Relaxed structures: Sr2FeReO6

Films of Sr2FeReO6 with (100) faces were cut to different thicknesses. Each has the bulk's composition, and bare surfaces. The in-plane lattice was held at the bulk's, and all atoms relaxed.

Sr2FeReO6 (I4/m), spin-polarized, relaxed in r2SCAN (doubtful):
{"group": "I4/m", "cell": {"a": 5.549, "c": 7.929}, "sites": [["Fe", "2a", 0, 0, 0], ["O", "4e", 0, 0, 0.2555], ["O", "8h", 0.215, 0.7255, 0.5], ["Re", "2b", 0, 0, 0.5], ["Sr", "4d", 0, 0.5, 0.25]]}

Sr2FeReO6 (I4/m), spin-polarized, relaxed in PBEsol (doubtful):
{"group": "I4/m", "cell": {"a": 5.512, "c": 7.922}, "sites": [["Fe", "2a", 0, 0, 0], ["O", "4e", 0, 0, 0.2567], ["O", "8h", 0.2073, 0.7195, 0.5], ["Re", "2b", 0, 0, 0.5], ["Sr", "4d", 0, 0.5, 0.25]]}

The (100) surface of Sr2FeReO6 (I4/m), 5.5 Å film, spin-polarized, relaxed in r2SCAN:
20
Lattice="5.5486 0 0 0 7.9302 0 0 0 18.1764" pbc="T T F"
O 1.568 0 6.367
O 4.408 3.965 6.915
O 4.398 0 7.086
Sr 0.043 2.041 7.525
Sr 0.043 5.89 7.525
Re 2.67 0 7.691
Fe 2.905 3.965 7.868
O 2.928 1.854 8.131
O 2.928 6.076 8.131
O 1.257 3.965 8.894
O 1.517 0 9.283
O 5.395 2.111 10.045
O 5.395 5.819 10.045
Fe 5.418 0 10.309
Re 0.104 3.965 10.485
Sr 2.731 1.924 10.651
Sr 2.731 6.006 10.651
O 3.925 3.965 11.09
O 3.915 0 11.262
O 1.207 3.965 11.81

The (100) surface of Sr2FeReO6 (I4/m), 5.5 Å film, spin-polarized, relaxed in PBEsol (doubtful):
20
Lattice="5.5116 0 0 0 7.9212 0 0 0 18.1764" pbc="T T F"
O 1.578 0 6.565
O 4.481 3.961 6.967
O 4.434 0 7.136
Sr 0.201 2.03 7.539
Sr 0.201 5.891 7.539
Re 2.797 0 7.852
Fe 3.039 3.961 7.972
O 2.871 1.903 8.119
O 2.871 6.019 8.119
O 1.289 3.961 8.878
O 1.467 0 9.299
O 5.396 2.058 10.057
O 5.396 5.863 10.057
Fe 5.229 0 10.204
Re 5.471 3.961 10.325
Sr 2.555 1.931 10.637
Sr 2.555 5.991 10.637
O 3.833 3.961 11.041
O 3.787 0 11.21
O 1.178 3.961 11.612

The (100) surface of Sr2FeReO6 (I4/m), 8.3 Å film, spin-polarized, relaxed in r2SCAN (doubtful):
30
Lattice="5.5486 0 0 0 7.9302 0 0 0 20.9321" pbc="T T F"
O 1.422 0 6.297
O 4.266 3.965 6.631
O 4.363 0 7.4
Sr 5.479 2.126 7.512
Sr 5.479 5.804 7.512
Re 2.547 0 7.609
Fe 2.896 3.965 7.823
O 2.701 1.903 7.866
O 2.701 6.027 7.866
O 1.107 3.965 8.78
O 1.696 0 9.309
O 3.923 3.965 9.414
Fe 0 0 10.466
O 0 1.93 10.466
Sr 2.774 2.033 10.466
Re 0 3.965 10.466
Sr 2.774 5.898 10.466
O 0 6 10.466
O 1.626 3.965 11.518
O 3.852 0 11.623
O 4.441 3.965 12.153
O 2.847 1.903 13.066
Fe 2.653 3.965 13.109
O 2.847 6.027 13.066
Re 3.001 0 13.323
Sr 0.07 2.126 13.42
Sr 0.07 5.804 13.42
O 1.185 0 13.533
O 1.283 3.965 14.301
O 4.127 0 14.635

The (100) surface of Sr2FeReO6 (I4/m), 8.3 Å film, spin-polarized, relaxed in PBEsol (doubtful):
30
Lattice="5.5116 0 0 0 7.9212 0 0 0 20.9321" pbc="T T F"
O 1.264 0 6.467
O 4.239 3.961 6.683
O 4.254 0 7.171
Sr 5.415 2.11 7.55
Sr 5.415 5.811 7.55
Re 2.535 0 7.678
Fe 2.833 3.961 7.807
O 2.619 1.891 7.911
O 2.619 6.03 7.911
O 1.086 3.961 8.821
O 1.656 0 9.375
O 3.9 3.961 9.435
Fe 0 0 10.466
O 0 1.96 10.466
Sr 2.756 2.041 10.466
Re 0 3.961 10.466
Sr 2.756 5.881 10.466
O 0 5.962 10.466
O 1.612 3.961 11.498
O 3.856 0 11.557
O 4.425 3.961 12.111
O 2.892 1.891 13.022
O 2.892 6.03 13.022
Fe 2.679 3.961 13.125
Re 2.977 0 13.254
Sr 0.097 2.11 13.383
Sr 0.097 5.811 13.383
O 1.257 0 13.761
O 1.273 3.961 14.249
O 4.247 0 14.465

The (100) surface of Sr2FeReO6 (I4/m), 11.0 Å film, spin-polarized, relaxed in r2SCAN (doubtful):
40
Lattice="5.5486 0 0 0 7.9302 0 0 0 23.6878" pbc="T T F"
O 1.432 0 6.307
O 4.333 3.965 6.658
Sr 5.541 2.11 7.523
Sr 5.541 5.82 7.523
Re 2.574 0 7.63
O 4.392 0 7.71
O 2.627 1.922 7.83
Fe 2.918 3.965 7.79
O 2.627 6.008 7.83
O 1.093 3.965 8.782
O 1.661 0 9.255
O 3.86 3.965 9.447
O 5.492 1.965 10.35
O 5.492 5.965 10.35
Re 5.518 3.965 10.408
Sr 2.721 1.985 10.475
Sr 2.721 5.945 10.475
Fe 0.033 0 10.631
O 3.885 0 11.574
O 1.536 3.965 11.605
O 1.238 0 12.082
O 4.437 3.965 12.114
Fe 2.742 3.965 13.056
Sr 0.053 1.98 13.213
Sr 0.053 5.95 13.213
Re 2.805 0 13.28
O 2.831 2 13.338
O 2.831 5.931 13.338
O 4.463 0 14.241
O 1.114 3.965 14.433
O 1.681 0 14.906
Fe 5.405 0 15.897
O 0.147 2.043 15.858
O 0.147 5.887 15.858
O 3.931 3.965 15.978
Re 0.2 3.965 16.058
Sr 2.781 1.855 16.165
Sr 2.781 6.075 16.165
O 3.99 0 17.03
O 1.342 3.965 17.381

The (100) surface of Sr2FeReO6 (I4/m), 11.0 Å film, spin-polarized, relaxed in PBEsol (doubtful):
40
Lattice="5.5116 0 0 0 7.9212 0 0 0 23.6878" pbc="T T F"
O 1.381 0 6.34
O 4.267 3.961 6.718
Sr 5.476 2.106 7.543
Sr 5.476 5.815 7.543
O 4.347 0 7.584
Re 2.531 0 7.668
Fe 2.853 3.961 7.823
O 2.587 1.906 7.896
O 2.587 6.015 7.896
O 1.064 3.961 8.817
O 1.618 0 9.299
O 3.809 3.961 9.503
O 5.443 1.996 10.368
Re 5.468 3.961 10.423
O 5.443 5.925 10.368
Sr 2.693 1.978 10.489
Sr 2.693 5.943 10.489
Fe 0.045 0 10.639
O 3.847 0 11.573
O 1.505 3.961 11.595
O 1.251 0 12.092
O 4.42 3.961 12.115
Fe 2.711 3.961 13.049
Sr 0.063 1.983 13.199
Sr 0.063 5.939 13.199
Re 2.8 0 13.264
O 2.825 1.965 13.32
O 2.825 5.957 13.32
O 4.458 0 14.185
O 1.137 3.961 14.389
O 1.692 0 14.871
O 0.169 2.054 15.792
O 0.169 5.867 15.792
Fe 5.415 0 15.865
Re 0.225 3.961 16.02
Sr 2.791 1.855 16.145
O 3.92 3.961 16.104
Sr 2.791 6.066 16.145
O 4 0 16.97
O 1.375 3.961 17.348
